Relaxed structures: Sn3Ge

Films of Sn3Ge with (001) faces were cut to different thicknesses. Each has the bulk's composition, and bare surfaces. The in-plane lattice was held at the bulk's, and all atoms relaxed.

Sn3Ge (C2/c), relaxed in PBEsol (VASP):
{"group": "C2/c", "cell": {"a": 6.236, "b": 16.011, "c": 4.246, "beta": 110.73}, "sites": [["Ge", "4e", 0, 0.0509, 0.25], ["Sn", "4e", 0, 0.4355, 0.75], ["Sn", "8f", 0.2305, 0.1814, 0.7186]]}

The (001) surface of Sn3Ge (C2/c), 4.0 Å film, relaxed in PBEsol (VASP):
8
Lattice="8.5914 0.0001 0 -2.2635 5.8111 0 0 0 15.2355" pbc="T T F"
Sn -0.95 3.694 6.311
Sn 4.255 5.7 6.545
Ge 0.415 1.083 6.56
Sn 4.857 2.563 7.194
Sn 2.644 0.236 8.041
Ge 7.087 1.716 8.675
Sn 0.982 2.91 8.691
Sn 6.188 4.916 8.924

The (001) surface of Sn3Ge (C2/c), 6.0 Å film, relaxed in PBEsol (VASP):
12
Lattice="8.5914 0.0001 0 -2.2635 5.8111 0 0 0 17.2214" pbc="T T F"
Ge 8.126 1.13 6.334
Sn 0.4 3.862 6.668
Sn 4.978 2.14 6.793
Sn 3.401 4.739 7.357
Sn 2.119 1.322 7.603
Ge 7.178 1.464 8.611
Sn 6.619 4.593 8.611
Sn 1.092 3.958 9.618
Sn 4.348 2.308 9.864
Sn 3.752 5.29 10.428
Sn 1.544 0.925 10.554
Ge 7.65 2.352 10.888

The (001) surface of Sn3Ge (C2/c), 7.9 Å film, relaxed in PBEsol (VASP):
16
Lattice="8.5914 0.0001 0 -2.2635 5.8111 0 0 0 19.2073" pbc="T T F"
Sn 4.554 5.09 6.283
Sn 5.537 2.1 6.389
Ge 0.356 0.944 7.216
Sn -0.56 3.706 7.448
Sn 2.977 2.169 8.048
Sn 2.119 5.15 8.129
Ge 6.931 0.949 8.864
Sn 5.52 3.844 9.18
Sn 1.436 0.355 10.027
Ge 0.025 3.25 10.343
Sn 2.573 4.859 11.078
Sn 3.98 2.03 11.159
Sn 7.516 0.493 11.76
Ge 6.6 3.255 11.991
Sn 1.419 2.098 12.818
Sn 0.138 4.92 12.925
